ZrOS (F-43m)

ZrOS was built from CeOS (F-43m; itself made from CeO2 by substitution) by replacing Ce by Zr.

Structure relaxed by PBE in the program GPAW. Also run on that structure: the hybrid HSE06 (VASP) and r2SCAN (GPAW). Relaxed separately: the machine-learned potential CHGNet 0.3.0.

Computing times, on virtual CPUs of a shared server
Method | k-points | One run
PBE (GPAW) | 8×8×8 | 44 s on 1 CPU
r2SCAN (GPAW) | 8×8×8 | 72 s on 2 CPUs
HSE06 (VASP) | 4×4×4 | not given
CHGNet 0.3.0 | n/a | under 1 s on 1 CPU
One run is the wall time to compute the 3-atom cell from scratch, at fixed geometry with those k-points, plus any analysis of its bands, orbitals and charges, which differs between methods.

A machine-learned potential finds that this structure, once disturbed, distorts and gains at least 698 meV per atom. The formation energy's elemental references include the S8 molecule.

The crystal is cubic, F-43m (No. 216), with a = 5.771 Å. Its sites are O 4d (1/4, 1/4, 3/4); S 4c (1/4, 1/4, 1/4); Zr 4a (0, 0, 0). Zr has 4 O at 2.50 and 4 S at 2.50 Å.

Band gap (eV): PBE gives 1.16, HSE06 gives 2.24, r2SCAN gives 1.52
Formation energy (eV/atom): PBE gives −1.839
Volume per atom (Å³): PBE gives 16.02, CHGNet 0.3.0 gives 16.13
Harmonic-mean electron mass (m_e): PBE gives 0.478, r2SCAN gives 0.541
Harmonic-mean hole mass (m_e): PBE gives 0.56, r2SCAN gives 0.55
Highest TO phonon at Γ (cm⁻¹): PBE gives 361, CHGNet 0.3.0 gives 390

In PBE the gap is indirect; the valence edge is mainly O p and S p; the conduction edge is mainly Zr d.

A sample of this composition has been made, with a cell that fits P213 (Singh et al., 2025).

At 0 K, PBE finds it unstable, with imaginary vibration at the zone centre (down to 54i cm⁻¹).